Relaxed structures: Ba2HfO4

In Ba2HfO4, every Hf atom was replaced by Ti or Zr. Each began in the structure of Ba2HfO4, and the atoms and the lattice relaxed within its symmetry.

Ba2TiO4 (I4/mmm), held on the lattice of Ba2HfO4, relaxed in PBE (VASP):
{"group": "I4/mmm", "cell": {"a": 4.193, "c": 13.627}, "sites": [["Ba", "4e", 0, 0, 0.3596], ["O", "4c", 0, 0.5, 0], ["O", "4e", 0, 0, 0.1447], ["Ti", "2a", 0, 0, 0]]}
